Relaxed structures from a DFT study of interstitial Cl in GeSe (Pnma)

They can include metastable forms and reference structures, such as a clean host or a free molecule. Learned potentials proposed many of the starting structures, and made any amorphous part.

A periodic cell (ClGe24Se24, charge +1), relaxed in r2SCAN+rVV10:
49
Lattice="0 -3.7969 -9.0978 0 -11.3908 0 -10.9665 0 -4.5489" pbc="T T T"
Cl -9.151 -12.443 -12.008
Se -9.449 -8.522 -11.712
Se -9.403 -4.703 -11.682
Ge -6.969 -8.396 -11.114
Ge -6.958 -4.618 -11.024
Ge -6.109 -12.362 -10.623
Se -10.299 -10.67 -9.755
Ge -1.323 -8.601 -9.64
Ge -1.418 -4.801 -9.638
Se -7.229 -6.572 -9.366
Se -6.76 -10.282 -9.243
Se -3.92 -4.829 -9.218
Se -7.195 -2.814 -9.231
Se -3.922 -12.434 -9.075
Se -3.809 -8.622 -9.139
Ge -9.622 -6.705 -8.659
Ge -9.682 -2.745 -8.549
Ge -8.822 -10.588 -8.061
Ge -4.211 -6.71 -7.515
Ge -4.327 -10.474 -7.443
Ge -4.184 -3.034 -7.432
Se -9.296 -4.764 -6.967
Se -8.979 -8.503 -6.865
Se -1.767 -6.684 -6.91
Se -1.713 -2.91 -6.904
Se -1.895 -10.555 -6.83
Se -9.137 -12.492 -6.635
Ge -6.735 -4.708 -6.355
Ge -6.425 -8.483 -6.162
Ge -6.119 -12.349 -5.963
Ge -1.323 -4.804 -5.26
Ge -1.394 -8.604 -5.194
Ge -1.396 -12.402 -5.098
Se -7.008 -10.438 -4.568
Se -7.01 -6.563 -4.607
Se -3.773 -4.831 -4.553
Se -3.893 -8.607 -4.521
Se -6.908 -2.933 -4.527
Se -3.975 -12.418 -4.412
Ge -9.558 -10.553 -4.419
Ge -9.53 -6.61 -4.348
Ge -9.432 -2.805 -4.329
Ge -4.081 -6.703 -2.871
Ge -4.161 -10.473 -2.783
Ge -4.178 -3.036 -2.772
Se -1.698 -10.51 -2.271
Se -1.63 -6.729 -2.24
Se -1.668 -2.92 -2.234
Ge -1.386 -8.624 -0.589

A periodic cell (ClGe24Se24, charge +3), relaxed in r2SCAN+rVV10:
49
Lattice="0 -3.7969 -9.0978 0 -11.3908 0 -10.9665 0 -4.5489" pbc="T T T"
Cl -8.779 -12.466 -12.047
Se -9.401 -8.692 -11.622
Se -9.284 -4.761 -11.613
Ge -6.973 -8.496 -11.031
Ge -6.843 -4.749 -10.945
Ge -6.137 -12.438 -10.678
Se -10.487 -11.551 -9.806
Ge -1.354 -12.29 -9.583
Ge -1.316 -4.7 -9.594
Se -7.108 -10.425 -9.278
Se -7.275 -6.663 -9.302
Se -3.803 -8.478 -9.217
Se -7.137 -2.875 -9.236
Se -3.94 -12.366 -9.104
Se -3.795 -4.734 -9.133
Ge -9.717 -6.652 -8.66
Ge -9.633 -2.85 -8.62
Ge -9.157 -10.666 -8.09
Ge -4.484 -10.345 -7.586
Ge -4.152 -6.637 -7.468
Ge -4.249 -2.922 -7.413
Se -2.022 -10.289 -7.004
Se -9.314 -8.593 -6.93
Se -9.278 -4.845 -6.883
Se -1.684 -6.567 -6.807
Se -1.663 -2.775 -6.772
Se -9.068 -12.568 -6.651
Ge -6.688 -8.572 -6.428
Ge -6.731 -4.751 -6.414
Ge -6.493 -12.478 -6.192
Ge -1.83 -12.141 -5.491
Ge -1.316 -8.501 -5.202
Ge -1.288 -4.728 -5.064
Se -6.933 -6.657 -4.768
Se -6.926 -10.496 -4.711
Se -6.951 -2.983 -4.555
Se -3.738 -8.514 -4.5
Ge -9.403 -6.652 -4.393
Se -3.722 -4.732 -4.431
Se -3.849 -12.341 -4.298
Ge -9.436 -10.627 -4.329
Ge -9.491 -2.93 -4.187
Ge -4.027 -10.319 -2.753
Ge -4.024 -6.652 -2.807
Ge -4.002 -2.979 -2.611
Se -1.609 -10.369 -2.158
Se -1.563 -6.639 -2.183
Se -1.513 -2.788 -2.228
Ge -1.242 -4.696 -0.533

A periodic cell (ClGe24Se24, charge +2, atomic moments summing to 0.7 μB), relaxed in r2SCAN+rVV10:
49
Lattice="0 -3.7969 -9.0978 0 -11.3908 0 -10.9665 0 -4.5489" pbc="T T T"
Cl -9.229 -12.449 -12.17
Se -9.429 -8.593 -11.581
Se -9.374 -4.67 -11.587
Ge -6.934 -8.377 -11.083
Ge -6.911 -4.608 -11.01
Ge -6.05 -12.314 -10.627
Se -10.271 -11.208 -9.722
Ge -1.368 -4.799 -9.66
Se -7.223 -6.547 -9.349
Se -6.823 -10.254 -9.226
Se -3.784 -8.613 -9.164
Se -3.852 -4.836 -9.165
Se -7.121 -2.782 -9.247
Se -3.923 -12.436 -9.069
Ge -9.63 -6.587 -8.662
Ge -9.595 -2.609 -8.653
Ge -8.872 -10.558 -8.041
Ge -4.355 -10.457 -7.477
Ge -4.173 -6.736 -7.487
Ge -4.237 -3.048 -7.409
Se -1.906 -10.527 -6.913
Se -9.13 -8.483 -6.892
Se -9.292 -4.723 -6.931
Se -1.707 -6.695 -6.85
Se -1.702 -2.892 -6.838
Se -8.923 -12.505 -6.667
Ge -6.776 -4.687 -6.316
Ge -6.554 -8.48 -6.233
Ge -6.276 -12.368 -6.018
Ge -1.664 -12.354 -5.25
Ge -1.331 -8.633 -5.219
Ge -1.301 -4.817 -5.166
Se -7.013 -10.425 -4.592
Se -3.802 -8.62 -4.558
Se -7.012 -6.584 -4.625
Se -3.768 -4.827 -4.537
Se -7.012 -2.923 -4.483
Se -4.003 -12.432 -4.358
Ge -9.571 -10.596 -4.407
Ge -9.537 -6.469 -4.422
Ge -9.564 -2.826 -4.153
Ge -4.06 -6.728 -2.896
Ge -4.134 -10.436 -2.786
Ge -4.107 -3.07 -2.715
Se -1.684 -10.5 -2.265
Se -1.603 -6.733 -2.266
Se -1.6 -2.899 -2.27
Ge -1.367 -8.619 -0.608
Ge -1.275 -4.809 -0.591

A periodic cell (ClGe24Se24, charge +1), relaxed in r2SCAN+rVV10:
49
Lattice="0 -3.7969 -9.0978 0 -11.3908 0 -10.9665 0 -4.5489" pbc="T T T"
Se -9.576 -12.28 -11.694
Cl -6.054 -12.361 -11.573
Se -9.259 -8.482 -11.58
Se -9.27 -4.718 -11.611
Ge -6.839 -8.518 -10.885
Ge -6.858 -4.623 -10.854
Ge -7.732 -12.302 -10.254
Ge -1.305 -12.333 -9.541
Ge -1.334 -8.598 -9.529
Ge -1.309 -4.802 -9.511
Se -7.199 -6.583 -9.231
Se -3.829 -8.611 -9.064
Se -3.798 -4.806 -9.077
Se -3.76 -12.389 -9.033
Se -7.51 -10.299 -9.047
Se -7.494 -2.904 -8.999
Ge -9.687 -6.624 -8.591
Ge -10.116 -10.347 -8.308
Ge -10.156 -2.883 -8.301
Ge -4.105 -10.51 -7.353
Ge -4.097 -6.708 -7.384
Ge -4.056 -2.916 -7.365
Se -1.575 -6.693 -6.862
Se -1.548 -2.899 -6.9
Se -9.412 -12.325 -6.79
Se -1.599 -10.451 -6.823
Se -9.336 -8.425 -6.821
Se -9.395 -4.792 -6.821
Ge -6.836 -12.312 -6.466
Ge -6.807 -8.47 -6.401
Ge -6.836 -4.661 -6.438
Ge -1.164 -12.393 -5.234
Ge -1.207 -8.561 -5.163
Ge -1.153 -4.778 -5.237
Se -7.097 -10.446 -4.799
Se -7.015 -6.544 -4.732
Se -7.011 -2.792 -4.703
Se -3.603 -12.428 -4.6
Se -3.589 -4.767 -4.617
Se -3.606 -8.593 -4.478
Ge -9.543 -10.531 -4.283
Ge -9.506 -6.465 -4.278
Ge -9.489 -2.81 -4.21
Ge -4.032 -2.923 -2.961
Ge -3.927 -10.596 -2.882
Ge -3.904 -6.577 -2.851
Se -1.496 -6.663 -2.166
Se -1.513 -10.486 -2.125
Se -1.605 -2.894 -2.136

A periodic cell (ClGe24Se24, charge -1), relaxed in r2SCAN+rVV10:
49
Lattice="0 -3.7969 -9.0978 0 -11.3908 0 -10.9665 0 -4.5489" pbc="T T T"
Ge -9.808 -14.152 -13.108
Cl -6.206 -12.404 -11.47
Se -9.427 -12.308 -11.461
Se -9.325 -8.468 -11.549
Se -9.296 -4.727 -11.528
Ge -6.831 -4.605 -10.864
Ge -6.91 -8.586 -10.839
Ge -1.411 -8.568 -9.64
Ge -1.349 -4.832 -9.626
Se -7.16 -6.575 -9.255
Ge -6.107 -12.192 -9.184
Se -3.333 -12.412 -9.06
Se -3.884 -8.632 -9.065
Se -3.833 -4.797 -9.063
Se -7.628 -10.187 -9.018
Se -7.339 -2.998 -8.961
Ge -9.677 -6.579 -8.744
Ge -10.136 -10.38 -8.451
Ge -9.85 -2.877 -8.547
Ge -3.969 -10.589 -7.357
Ge -4.154 -6.718 -7.396
Ge -3.942 -2.869 -7.367
Se -9.539 -12.364 -6.893
Se -1.51 -10.373 -6.867
Se -9.491 -8.403 -6.949
Se -9.474 -4.776 -6.925
Se -1.494 -3.016 -6.893
Se -1.649 -6.673 -6.796
Ge -6.948 -4.729 -6.466
Ge -7.075 -12.256 -6.388
Ge -6.976 -8.505 -6.443
Ge -0.773 -12.382 -5.444
Ge -1.277 -8.544 -5.134
Ge -1.326 -4.796 -5.085
Se -7.347 -10.392 -4.777
Se -3.509 -12.385 -4.658
Se -7.213 -6.601 -4.717
Se -3.816 -4.745 -4.671
Se -7.123 -2.798 -4.732
Se -3.721 -8.611 -4.568
Ge -9.59 -2.807 -4.152
Ge -9.672 -6.659 -4.07
Ge -4.004 -10.594 -2.965
Ge -4.174 -2.804 -3.047
Ge -4.098 -6.642 -2.911
Se -1.616 -6.618 -2.287
Se -1.534 -10.498 -2.225
Se -1.751 -2.899 -2.241
Ge -0.872 -8.541 -0.698

A periodic cell (ClGe24Se24, charge +3), relaxed in HSE06:
49
Lattice="0 -3.7969 -9.0978 0 -11.3908 0 -10.9665 0 -4.5489" pbc="T T T"
Cl -8.801 -12.454 -12.067
Se -9.386 -8.666 -11.615
Se -9.262 -4.752 -11.596
Ge -6.963 -8.49 -11.007
Ge -6.824 -4.746 -10.928
Ge -6.161 -12.433 -10.631
Se -10.475 -11.523 -9.801
Ge -1.373 -12.294 -9.623
Ge -1.317 -4.713 -9.606
Se -7.255 -6.658 -9.282
Se -7.116 -10.416 -9.248
Se -3.797 -8.485 -9.221
Se -7.106 -2.892 -9.193
Se -3.951 -12.359 -9.101
Se -3.782 -4.756 -9.133
Ge -9.685 -6.64 -8.655
Ge -9.613 -2.862 -8.613
Ge -9.162 -10.668 -8.061
Ge -4.46 -10.339 -7.59
Ge -4.145 -6.649 -7.467
Ge -4.225 -2.942 -7.431
Se -2.005 -10.296 -7.025
Se -9.319 -8.59 -6.918
Se -9.279 -4.831 -6.88
Se -1.684 -6.575 -6.811
Se -1.669 -2.768 -6.783
Se -9.074 -12.58 -6.652
Ge -6.704 -8.566 -6.41
Ge -6.74 -4.744 -6.4
Ge -6.518 -12.488 -6.202
Ge -1.808 -12.133 -5.508
Ge -1.327 -8.511 -5.208
Ge -1.293 -4.732 -5.072
Se -6.949 -6.643 -4.757
Se -6.934 -10.513 -4.725
Se -6.961 -2.978 -4.554
Se -3.75 -8.527 -4.512
Se -3.723 -4.737 -4.452
Ge -9.418 -6.616 -4.382
Se -3.818 -12.335 -4.315
Ge -9.431 -10.616 -4.316
Ge -9.489 -2.909 -4.169
Ge -4.043 -10.327 -2.758
Ge -4.033 -6.654 -2.828
Ge -4.006 -2.984 -2.639
Se -1.634 -10.383 -2.17
Se -1.575 -6.647 -2.219
Se -1.525 -2.805 -2.228
Ge -1.26 -4.718 -0.551

A periodic cell (ClGe24Se24, charge +2, net moment 1 μB), relaxed in HSE06:
49
Lattice="0 -3.7969 -9.0978 0 -11.3908 0 -10.9665 0 -4.5489" pbc="T T T"
Cl -9.206 -12.443 -12.182
Se -9.432 -8.599 -11.601
Se -9.356 -4.668 -11.594
Ge -6.954 -8.388 -11.062
Ge -6.898 -4.627 -10.994
Ge -6.072 -12.329 -10.599
Se -10.264 -11.202 -9.726
Ge -1.377 -4.795 -9.667
Se -7.226 -6.554 -9.33
Se -6.83 -10.254 -9.193
Se -3.773 -8.61 -9.16
Se -3.843 -4.839 -9.17
Se -7.103 -2.806 -9.22
Se -3.93 -12.423 -9.077
Ge -9.633 -6.592 -8.645
Ge -9.581 -2.622 -8.641
Ge -8.882 -10.56 -8.043
Ge -4.326 -10.442 -7.474
Ge -4.156 -6.732 -7.485
Ge -4.222 -3.035 -7.423
Se -1.889 -10.524 -6.896
Se -9.127 -8.499 -6.88
Se -1.699 -6.692 -6.859
Se -9.287 -4.722 -6.921
Se -1.717 -2.883 -6.845
Se -8.938 -12.497 -6.663
Ge -6.767 -4.696 -6.319
Ge -6.567 -8.492 -6.241
Ge -6.319 -12.397 -6.023
Ge -1.665 -12.354 -5.238
Ge -1.335 -8.632 -5.217
Ge -1.314 -4.809 -5.182
Se -7.013 -10.438 -4.601
Se -3.804 -8.611 -4.561
Se -7.006 -6.58 -4.633
Se -3.769 -4.816 -4.549
Se -7.007 -2.932 -4.48
Se -4 -12.425 -4.363
Ge -9.558 -10.593 -4.405
Ge -9.519 -6.479 -4.442
Ge -9.551 -2.826 -4.156
Ge -4.057 -6.712 -2.904
Ge -4.144 -10.431 -2.798
Ge -4.112 -3.058 -2.724
Se -1.704 -10.493 -2.265
Se -1.606 -6.725 -2.276
Se -1.615 -2.893 -2.273
Ge -1.394 -8.61 -0.611
Ge -1.28 -4.802 -0.602

A periodic cell (ClGe24Se24, charge +1), relaxed in HSE06:
49
Lattice="0 -3.7969 -9.0978 0 -11.3908 0 -10.9665 0 -4.5489" pbc="T T T"
Cl -9.157 -12.441 -12.053
Se -9.438 -8.516 -11.701
Se -9.374 -4.699 -11.67
Ge -6.962 -8.405 -11.094
Ge -6.934 -4.617 -11.008
Ge -6.106 -12.353 -10.592
Se -10.288 -10.694 -9.751
Ge -1.42 -4.806 -9.655
Se -7.242 -6.571 -9.364
Se -6.763 -10.268 -9.203
Se -3.904 -4.843 -9.219
Se -7.161 -2.822 -9.208
Se -3.928 -12.428 -9.072
Se -3.799 -8.632 -9.135
Ge -9.623 -6.693 -8.642
Ge -9.643 -2.729 -8.546
Ge -8.835 -10.581 -8.068
Ge -4.196 -6.714 -7.513
Ge -4.29 -10.466 -7.433
Ge -4.179 -3.042 -7.439
Se -9.291 -4.754 -6.954
Se -8.996 -8.512 -6.855
Se -1.759 -6.695 -6.921
Se -1.722 -2.91 -6.912
Se -1.868 -10.556 -6.822
Se -9.109 -12.483 -6.646
Ge -6.736 -4.709 -6.349
Ge -6.458 -8.491 -6.167
Ge -6.149 -12.358 -5.953
Ge -1.332 -4.808 -5.278
Ge -1.39 -8.617 -5.193
Ge -1.413 -12.401 -5.084
Se -7.003 -10.436 -4.562
Se -7.018 -6.562 -4.613
Se -3.774 -4.832 -4.568
Se -3.89 -8.604 -4.527
Se -6.908 -2.935 -4.519
Se -4.001 -12.413 -4.409
Ge -9.545 -10.563 -4.414
Ge -9.527 -6.578 -4.36
Ge -9.43 -2.805 -4.309
Ge -4.094 -6.695 -2.887
Ge -4.187 -10.469 -2.793
Ge -4.188 -3.039 -2.786
Se -1.728 -10.512 -2.281
Se -1.646 -6.729 -2.262
Se -1.684 -2.922 -2.247
Ge -1.414 -8.627 -0.613
Ge -1.33 -4.806 -0.566

A periodic cell (ClGe24Se24, net moment 1 μB), relaxed in HSE06:
49
Lattice="0 -3.7969 -9.0978 0 -11.3908 0 -10.9665 0 -4.5489" pbc="T T T"
Cl -9.291 -12.431 -12.08
Se -9.368 -4.693 -11.596
Se -9.407 -8.591 -11.548
Ge -6.909 -8.372 -11.085
Ge -6.926 -4.561 -10.906
Ge -6.03 -12.275 -10.637
Se -10.107 -10.882 -9.581
Se -6.63 -10.197 -9.346
Se -7.222 -6.553 -9.304
Se -3.899 -4.856 -9.174
Se -7.186 -2.695 -9.184
Se -3.866 -12.445 -9.097
Se -3.697 -8.638 -9.139
Ge -9.623 -6.659 -8.604
Ge -9.692 -2.626 -8.524
Ge -8.62 -10.653 -7.869
Ge -4.109 -6.756 -7.475
Ge -4.2 -10.467 -7.449
Ge -4.146 -3.032 -7.419
Se -1.661 -6.715 -6.895
Se -9.283 -4.728 -6.946
Se -1.678 -2.913 -6.913
Se -1.752 -10.583 -6.834
Se -9.155 -8.441 -6.806
Se -9.365 -1.213 -6.481
Ge -6.758 -4.689 -6.317
Ge -6.67 -8.469 -6.219
Ge -6.426 -12.328 -6.036
Ge -1.294 -4.802 -5.271
Ge -1.248 -8.677 -5.197
Ge -1.406 -12.397 -5.061
Se -3.781 -4.853 -4.652
Se -4.067 -12.41 -4.576
Se -7.106 -10.403 -4.562
Se -3.794 -8.628 -4.616
Se -7.037 -6.554 -4.581
Se -6.98 -2.901 -4.509
Ge -9.631 -10.578 -4.357
Ge -9.553 -6.513 -4.354
Ge -9.505 -2.857 -4.194
Ge -4.047 -6.733 -2.97
Ge -4.23 -10.489 -2.926
Ge -4.274 -3.019 -2.928
Se -1.766 -10.552 -2.343
Se -1.61 -6.731 -2.313
Se -1.761 -2.924 -2.299
Ge -1.377 -8.664 -0.689
Ge -1.257 -4.784 -0.642
Ge -1.427 -1.024 -0.614

A periodic cell (ClGe24Se24, charge +1), relaxed in HSE06:
49
Lattice="0 -3.7969 -9.0978 0 -11.3908 0 -10.9665 0 -4.5489" pbc="T T T"
Se -9.575 -12.277 -11.677
Cl -6.055 -12.369 -11.565
Se -9.268 -8.474 -11.572
Se -9.284 -4.713 -11.599
Ge -6.854 -8.507 -10.869
Ge -6.874 -4.616 -10.844
Ge -7.727 -12.299 -10.253
Ge -1.266 -12.332 -9.548
Ge -1.321 -8.595 -9.546
Ge -1.295 -4.807 -9.531
Se -7.206 -6.572 -9.218
Se -3.806 -8.623 -9.078
Se -3.772 -4.805 -9.083
Se -3.712 -12.391 -9.035
Se -7.514 -10.308 -9.039
Se -7.493 -2.894 -8.987
Ge -9.686 -6.622 -8.577
Ge -10.088 -10.346 -8.3
Ge -10.12 -2.893 -8.295
Ge -4.085 -10.515 -7.369
Ge -4.092 -6.713 -7.41
Ge -4.038 -2.916 -7.38
Se -1.588 -6.7 -6.872
Se -1.547 -2.901 -6.907
Se -9.422 -12.331 -6.787
Se -1.602 -10.449 -6.828
Se -9.339 -8.422 -6.812
Se -9.401 -4.791 -6.803
Ge -6.859 -12.311 -6.453
Ge -6.821 -8.473 -6.395
Ge -6.851 -4.664 -6.425
Ge -1.178 -12.392 -5.243
Ge -1.221 -8.557 -5.169
Ge -1.167 -4.785 -5.249
Se -7.133 -10.443 -4.796
Se -7.044 -6.543 -4.727
Se -7.036 -2.792 -4.699
Se -3.601 -12.423 -4.608
Se -3.588 -4.777 -4.629
Se -3.61 -8.593 -4.484
Ge -9.575 -10.528 -4.274
Ge -9.523 -6.464 -4.255
Ge -9.506 -2.805 -4.196
Ge -4.026 -2.925 -2.973
Ge -3.914 -10.589 -2.878
Ge -3.896 -6.587 -2.853
Se -1.482 -6.663 -2.181
Se -1.598 -2.897 -2.155
Se -1.49 -10.479 -2.132

A periodic cell (ClGe24Se24, charge -1), relaxed in HSE06:
49
Lattice="0 -3.7969 -9.0978 0 -11.3908 0 -10.9665 0 -4.5489" pbc="T T T"
Ge -9.817 -14.17 -13.12
Cl -6.202 -12.402 -11.464
Se -9.456 -12.317 -11.491
Se -9.343 -8.472 -11.538
Se -9.315 -4.72 -11.521
Ge -6.927 -8.581 -10.821
Ge -6.857 -4.605 -10.837
Ge -1.4 -8.573 -9.653
Ge -1.339 -4.837 -9.64
Ge -6.106 -12.188 -9.182
Se -7.171 -6.574 -9.237
Se -3.323 -12.416 -9.06
Se -3.86 -8.649 -9.061
Se -3.812 -4.798 -9.069
Se -7.61 -10.177 -8.993
Se -7.33 -2.99 -8.936
Ge -9.68 -6.57 -8.737
Ge -10.107 -10.387 -8.45
Ge -9.829 -2.879 -8.539
Ge -3.958 -10.604 -7.366
Ge -4.146 -6.719 -7.408
Ge -3.933 -2.867 -7.381
Se -9.502 -8.406 -6.956
Se -9.542 -12.37 -6.886
Se -1.504 -10.367 -6.868
Se -9.481 -4.774 -6.915
Se -1.484 -3.018 -6.896
Se -1.648 -6.673 -6.809
Ge -7.086 -12.25 -6.384
Ge -6.995 -8.497 -6.422
Ge -6.961 -4.725 -6.45
Ge -0.79 -12.386 -5.455
Ge -1.283 -8.537 -5.142
Ge -1.331 -4.803 -5.094
Se -7.371 -10.397 -4.771
Se -3.509 -12.391 -4.663
Se -7.234 -6.594 -4.708
Se -3.805 -4.74 -4.682
Se -7.144 -2.784 -4.736
Se -3.707 -8.617 -4.567
Ge -9.69 -6.644 -4.073
Ge -9.597 -2.805 -4.141
Ge -4.161 -2.805 -3.059
Ge -3.99 -10.602 -2.973
Ge -4.077 -6.641 -2.927
Se -1.597 -6.622 -2.302
Se -1.733 -2.905 -2.255
Se -1.519 -10.486 -2.219
Ge -0.885 -8.532 -0.697

A periodic cell (ClGe24Se24, charge +3), relaxed in DD-RSH-CAM:
49
Lattice="0 -3.7969 -9.0978 0 -11.3908 0 -10.9665 0 -4.5489" pbc="T T T"
Cl -8.798 -12.454 -12.067
Se -9.392 -8.673 -11.611
Se -9.268 -4.75 -11.594
Ge -6.96 -8.488 -11.009
Ge -6.822 -4.742 -10.928
Ge -6.146 -12.429 -10.64
Se -10.468 -11.528 -9.808
Ge -1.357 -12.295 -9.619
Ge -1.308 -4.711 -9.606
Se -7.263 -6.655 -9.279
Se -7.107 -10.412 -9.249
Se -3.794 -8.488 -9.226
Se -7.112 -2.884 -9.196
Se -3.947 -12.362 -9.103
Se -3.782 -4.758 -9.142
Ge -9.704 -6.641 -8.652
Ge -9.627 -2.859 -8.613
Ge -9.157 -10.667 -8.055
Ge -4.477 -10.344 -7.592
Ge -4.154 -6.65 -7.471
Ge -4.241 -2.947 -7.433
Se -2.015 -10.295 -7.028
Se -9.318 -8.583 -6.913
Se -9.284 -4.83 -6.873
Se -1.684 -6.574 -6.814
Se -1.67 -2.773 -6.788
Se -9.07 -12.583 -6.641
Ge -6.69 -8.562 -6.411
Ge -6.733 -4.743 -6.398
Ge -6.504 -12.484 -6.196
Ge -1.814 -12.136 -5.509
Ge -1.313 -8.513 -5.21
Ge -1.28 -4.73 -5.073
Se -6.943 -6.641 -4.754
Se -6.934 -10.508 -4.72
Se -3.746 -8.529 -4.515
Se -3.72 -4.737 -4.454
Se -6.959 -2.98 -4.547
Ge -9.422 -6.622 -4.386
Se -3.832 -12.341 -4.313
Ge -9.442 -10.61 -4.316
Ge -9.498 -2.912 -4.167
Ge -4.05 -10.329 -2.757
Ge -4.039 -6.656 -2.828
Ge -4.015 -2.987 -2.633
Se -1.632 -10.382 -2.173
Se -1.572 -6.647 -2.219
Se -1.524 -2.801 -2.234
Ge -1.246 -4.715 -0.552

A periodic cell (ClGe24Se24, charge +2, net moment 1 μB), relaxed in DD-RSH-CAM:
49
Lattice="0 -3.7969 -9.0978 0 -11.3908 0 -10.9665 0 -4.5489" pbc="T T T"
Cl -9.207 -12.444 -12.183
Se -9.439 -8.606 -11.597
Se -9.365 -4.663 -11.591
Ge -6.951 -8.384 -11.068
Ge -6.898 -4.623 -10.995
Ge -6.059 -12.325 -10.61
Se -10.257 -11.201 -9.735
Se -7.231 -6.551 -9.329
Se -6.818 -10.247 -9.194
Se -3.768 -8.612 -9.162
Se -3.845 -4.84 -9.177
Se -7.107 -2.8 -9.223
Se -3.924 -12.426 -9.078
Ge -9.648 -6.594 -8.648
Ge -9.594 -2.62 -8.642
Ge -8.874 -10.56 -8.037
Ge -4.342 -10.447 -7.474
Ge -4.165 -6.732 -7.487
Ge -4.236 -3.039 -7.421
Se -1.897 -10.527 -6.896
Se -9.124 -8.493 -6.877
Se -1.698 -6.693 -6.859
Se -9.294 -4.723 -6.917
Se -1.716 -2.882 -6.848
Se -8.938 -12.502 -6.655
Ge -6.763 -4.694 -6.317
Ge -6.55 -8.491 -6.238
Ge -6.304 -12.393 -6.017
Ge -1.662 -12.358 -5.232
Ge -1.322 -8.634 -5.217
Ge -1.299 -4.807 -5.182
Se -7.014 -10.435 -4.596
Se -3.802 -8.614 -4.565
Se -7.004 -6.579 -4.628
Se -3.766 -4.816 -4.555
Se -7.01 -2.932 -4.474
Se -4.007 -12.429 -4.36
Ge -9.57 -10.586 -4.407
Ge -9.529 -6.484 -4.446
Ge -9.564 -2.828 -4.152
Ge -4.063 -6.713 -2.907
Ge -4.153 -10.433 -2.795
Ge -4.12 -3.063 -2.719
Se -1.704 -10.493 -2.269
Se -1.603 -6.726 -2.278
Se -1.612 -2.892 -2.278
Ge -1.376 -8.611 -0.609
Ge -1.266 -4.802 -0.603
Ge -1.369 -0.996 -0.569

A periodic cell (ClGe24Se24, charge +1), relaxed in DD-RSH-CAM:
49
Lattice="0 -3.7969 -9.0978 0 -11.3908 0 -10.9665 0 -4.5489" pbc="T T T"
Cl -9.159 -12.441 -12.056
Se -9.446 -8.52 -11.698
Se -9.384 -4.698 -11.666
Ge -6.957 -8.4 -11.101
Ge -6.934 -4.61 -11.007
Ge -6.094 -12.352 -10.602
Se -10.281 -10.695 -9.761
Ge -1.411 -4.806 -9.654
Se -7.248 -6.568 -9.364
Se -6.753 -10.263 -9.204
Se -3.907 -4.843 -9.229
Se -7.166 -2.815 -9.206
Se -3.924 -12.429 -9.074
Se -3.796 -8.633 -9.139
Ge -9.638 -6.696 -8.643
Ge -9.66 -2.732 -8.547
Ge -8.827 -10.583 -8.06
Ge -4.206 -6.713 -7.518
Ge -4.304 -10.469 -7.435
Ge -4.191 -3.045 -7.44
Se -8.99 -8.508 -6.851
Se -1.76 -6.697 -6.921
Se -9.298 -4.757 -6.949
Se -1.724 -2.907 -6.912
Se -1.873 -10.559 -6.82
Se -9.125 -12.487 -6.637
Ge -6.73 -4.708 -6.347
Ge -6.439 -8.489 -6.162
Ge -6.141 -12.355 -5.954
Ge -1.318 -4.807 -5.278
Ge -1.379 -8.619 -5.191
Ge -1.401 -12.404 -5.076
Se -7.004 -10.437 -4.562
Se -7.014 -6.561 -4.607
Se -3.771 -4.832 -4.573
Se -3.89 -8.605 -4.533
Se -6.907 -2.934 -4.512
Se -3.996 -12.413 -4.411
Ge -9.558 -10.558 -4.416
Ge -9.534 -6.583 -4.365
Ge -9.439 -2.806 -4.308
Ge -4.099 -6.697 -2.889
Ge -4.193 -10.47 -2.791
Ge -4.197 -3.042 -2.785
Se -1.726 -10.51 -2.281
Se -1.642 -6.728 -2.264
Se -1.682 -2.925 -2.247
Ge -1.398 -8.626 -0.609
Ge -1.318 -4.808 -0.561

A periodic cell (ClGe24Se24, net moment 1 μB), relaxed in DD-RSH-CAM:
49
Lattice="0 -3.7969 -9.0978 0 -11.3908 0 -10.9665 0 -4.5489" pbc="T T T"
Cl -9.298 -12.434 -12.068
Se -9.383 -4.685 -11.589
Se -9.415 -8.593 -11.545
Ge -6.905 -8.353 -11.096
Ge -6.928 -4.556 -10.913
Ge -6.017 -12.273 -10.656
Se -10.093 -10.877 -9.579
Se -6.627 -10.194 -9.362
Se -7.22 -6.543 -9.301
Se -3.898 -4.858 -9.191
Se -7.193 -2.688 -9.191
Se -3.857 -12.444 -9.106
Se -3.684 -8.643 -9.142
Ge -9.631 -6.656 -8.597
Ge -9.704 -2.627 -8.52
Ge -8.601 -10.654 -7.855
Ge -4.229 -10.472 -7.462
Ge -4.118 -6.756 -7.483
Ge -4.156 -3.036 -7.43
Se -1.664 -6.724 -6.894
Se -9.282 -4.731 -6.941
Se -1.681 -2.916 -6.914
Se -1.759 -10.589 -6.835
Se -9.15 -8.434 -6.795
Se -9.395 -1.213 -6.47
Ge -6.745 -4.691 -6.308
Ge -6.651 -8.461 -6.202
Ge -6.408 -12.32 -6.028
Ge -1.28 -4.809 -5.275
Ge -1.237 -8.696 -5.196
Ge -1.385 -12.401 -5.057
Se -3.783 -4.853 -4.657
Se -4.061 -12.419 -4.581
Se -7.111 -10.401 -4.554
Se -3.8 -8.633 -4.629
Se -7.033 -6.549 -4.557
Se -6.986 -2.901 -4.499
Ge -9.653 -10.563 -4.351
Ge -9.563 -6.516 -4.358
Ge -9.517 -2.85 -4.182
Ge -4.052 -6.741 -2.981
Ge -4.245 -10.491 -2.925
Ge -4.292 -3.026 -2.926
Se -1.771 -10.546 -2.345
Se -1.605 -6.737 -2.318
Se -1.763 -2.926 -2.303
Ge -1.35 -8.663 -0.688
Ge -1.238 -4.787 -0.644
Ge -1.412 -1.023 -0.617
